Nb2CoIrPt8 (P-4m2)

This crystal was derived from NbIrNi4 (F-43m) by making a 1 + 1 superlattice of Ir and Co (110) planes, then replacing Ni by Pt.

We optimised the atoms and lattice with plane-wave r2SCAN in VASP, keeping the symmetry. We then ran OFR2 (VASP) on the result. For comparison we relaxed it with PBEsol (VASP) and the machine-learned potential SevenNet-l3i5.

Computing times, on virtual CPUs of a shared Intel Xeon server
Method | k-points | One run
r2SCAN (VASP) | 7×7×5 | not given
PBEsol (VASP) | 7×7×5 | not given
OFR2 (VASP) | 7×7×5 | not given
SevenNet-l3i5 | n/a | under 1 s on 1 CPU
PBEsol+DMFT (w2dynamics) | 8×8×6 | 12 min on 16 CPUs
One run is the wall time to compute the 12-atom cell from scratch, at fixed geometry with those k-points, plus any analysis of its bands, orbitals and charges, which differs between methods. DMFT's k-points and times are for primitive cells, which can have fewer atoms, and one run covers its bands and all the iterations of its loop.

A machine-learned potential finds that this structure, once disturbed, distorts and gains at least 178 meV per atom. The last r2SCAN run on this cell left a force of 0.10 eV/Å, so it isn't at rest in the electronic state that this run found. r2SCAN tends to overstate a metal's moments. OFR2 is an orbital-free form of r2SCAN, made for metals, which takes the density's Laplacian in place of the kinetic energy density. The density of states is a broadened average over interpolated bands, and can be 20% or more from the value at the Fermi level itself. The spins were started parallel, and another order may lie lower. A review of the runs doubts the formation energy, spin moment per atom and density of states from r2SCAN (VASP), as the run may have ended in a false, metastable or unconverged electronic or spin state.

Tetragonal, P-4m2 (No. 115), with a = 5.147 Å, c = 7.383 Å
Pt 4k (1/2, 0.250, 0.129), 4j (0.251, 0, 0.378)
Nb 2g (0, 1/2, 0.212)
Co 1c (1/2, 1/2, 1/2)
Ir 1a (0, 0, 0)

Property | r2SCAN | PBEsol | SevenNet-l3i5 | OFR2
Formation energy (eV/atom) | −0.053 | −0.033 | −0.003 | n/a
Spin moment per atom (μB) | 0.18 | 0.15 | n/a | 0.16
Volume per atom (Å³) | 16.30 | 15.87 | 17.08 | n/a
Density of states within 0.4 eV of E_F (states/eV per atom) | 0.85 | 0.77 | n/a | 0.64

It has no band gap in r2SCAN, and the states at the Fermi level are mainly Co d and Pt d. With 10×10×7 k-points in place of 7×7×5, r2SCAN gives a formation energy of −0.114 eV/atom and a density of states within 0.4 eV of E_F of 0.58 states/eV per atom. Dynamical mean-field theory (PBEsol+DMFT in w2dynamics; U = 7.3 eV and J = 0.88 eV on Co d; U = 3 eV and J = 0.48 eV on Nb d) describes the paramagnet at 600 K. Such results depend on U and J. The paramagnet is a metal whose carriers scatter off the localised d electrons of Co, so no mass enhancement is given. It has unscreened d moments of up to 1.9 μB.

At 0 K, SevenNet-l3i5 finds it unstable, with imaginary vibration at the zone centre (down to 87i cm⁻¹).